Crystal record: Zr3Pt2LiZn3 (P-62m)

Zr3Pt2LiZn3 was modelled from Zr3Pt2PdZn3 (P-62m) by replacing Pd by Li.

r2SCAN: meta-GGA DFT (our DFT code), gave the structure
HSE06: hybrid DFT (our DFT code), at the r2SCAN geometry
PBEsol: plane-wave DFT (our DFT code), relaxed for itself
PET-OMAD-S: machine-learned potential, relaxed for itself

Computing times, on virtual CPUs of a shared AMD EPYC server
Method | k-points | One run
r2SCAN (our DFT code) | 5×5×9 | 45 s on 1 CPU
r2SCAN (VASP) | 5×5×9 | not given
PBEsol (our DFT code) | 5×5×9 | 31 s on 1 CPU
OFR2 (VASP) | 5×5×9 | not given
r2SCAN+SOC (our DFT code) | 5×5×9 | 1.8 min on 1 CPU
HSE06 (our DFT code) | 5×5×9 | 65 s on 6 CPUs
HISS (our DFT code) | 5×5×9 | 73 s on 6 CPUs
PET-OMAD-S | n/a | under 1 s on 1 CPU
One run is the wall time to compute the 9-atom cell from scratch, at fixed geometry with those k-points, plus any analysis of its bands, orbitals and charges, which differs between methods.

HSE06 tends to make a metal's bands too wide and its moments too large, so a GGA is often nearer to measurement. The density of states is a broadened average over interpolated bands, and can be 20% or more from the value at the Fermi level itself.

data_Zr3Pt2LiZn3
_symmetry_space_group_name_H-M 'P-62m'
_symmetry_Int_Tables_number 189
_cell_length_a 7.217
_cell_length_b 7.217
_cell_length_c 3.436
_cell_angle_alpha 90
_cell_angle_beta 90
_cell_angle_gamma 120
loop_
_atom_site_label
_atom_site_fract_x
_atom_site_fract_y
_atom_site_fract_z
Zn1 0 0.2523 0.5
Zr1 0 0.5851 0
Li1 0 0 0
Pt1 0.3333 0.6667 0.5

Property | Method and value
Formation energy (eV/atom) | r2SCAN gives −0.669, PBEsol gives −0.612, PET-OMAD-S gives −0.625
Volume per atom (Å³) | r2SCAN gives 17.23, PBEsol gives 16.83, PET-OMAD-S gives 16.81
Bulk modulus (GPa) | PBEsol gives 125, PET-OMAD-S gives 116
Density of states at E_F (states/eV per atom) | r2SCAN gives 0.52, HSE06 gives 0.43, PBEsol gives 0.58
Highest phonon at Γ (cm⁻¹) | PBEsol gives 439, PET-OMAD-S gives 445

It has no band gap in r2SCAN. It has none in HSE06 or HISS either.

At 0 K, PBEsol finds an imaginary vibration in a supercell of 144 atoms, which may only come from too few k-points.